Orthorhombic Sm3Fe2Ge7 from first principles

The starting structure is that of Nd3Ni2Sn7 (Cmmm), with Nd replaced by Sm, Ni replaced by Fe, and Sn replaced by Ge.

VASP relaxed the atoms and the lattice in PBE, with PBE PAW potentials (Fe_pv, Ge_d, Sm_3), a 520 eV cutoff, Gaussian smearing of 0.1 eV and 6×6×6 k-points along the computed cell's own vectors. The spins are collinear and spin–orbit coupling is left out, so no moment has an orbital part. An atom's moment is the part within a sphere round it, so the atoms' moments needn't add up to the cell's.

Computing times, on virtual CPUs of a shared server
Method | k-points | Work | Runs | Total CPU time
PBE (VASP) | 6×6×6 | 1 cell of 12 atoms, relaxed | 6 | 10 h
A total includes any relaxation, mostly from another method's geometry, and further runs for band edges, spin states, other properties or references, whose cells and meshes can differ.

The 4f electrons of Sm are frozen in the core, as in Sm³⁺, so no computed moment includes theirs. By Hund's rules the free ion has 0.71 μB, from spin and orbit together, and a crystal's field can lower that. The PBE formation energy is against the pure elements, each relaxed by the same method, and has no fitted corrections. In a test on known compounds, such values lay typically 0.05 eV per atom from measured enthalpies, and over 0.18 in one case of ten. It doesn't show whether the crystal is stable against other compounds.

The crystal is orthorhombic, Cmmm (No. 65), with a = 4.255 Å, b = 25.332 Å, c = 4.276 Å. These and the sites are of the conventional cell, and the computed one has 12 atoms.

Element | Site | Position | Spin moment in PBE, without the 4f electrons of Sm (μB)
Fe | 4j | 0, 0.3729, 1/2 | 0.00
Ge | 2a | 0, 0, 0 | 0.00
Ge | 4i | 0, 0.4099, 0 | 0.00
Ge | 4j | 0, 0.0897, 1/2 | 0.00
Ge | 4j | 0, 0.2812, 1/2 | 0.00
Sm | 2c | 0, 1/2, 1/2 | 0.00
Sm | 4i | 0, 0.1845, 0 | 0.00

Property | Method and value
Net spin moment of the 12-atom cell, without the 4f electrons of Sm | PBE gives 0.00 μB
Formation energy | PBE gives −0.561 eV/atom
Volume | PBE gives 19.21 Å³ per atom

In PBE the state given has no atom with a moment of 0.1 μB or more, and no gap or one of under 0.1 eV. Its spins started with sizes of 3 μB on Fe. The crystal was first relaxed from a start with parallel spins, and two other patterns of signs were then tried at that geometry. Both ended with much the same moments as the first. An order that wasn't tried may lie lower. The relaxation kept the symmetry of the atoms and their starting spins. Any distortions of under 0.02 Å were then averaged out.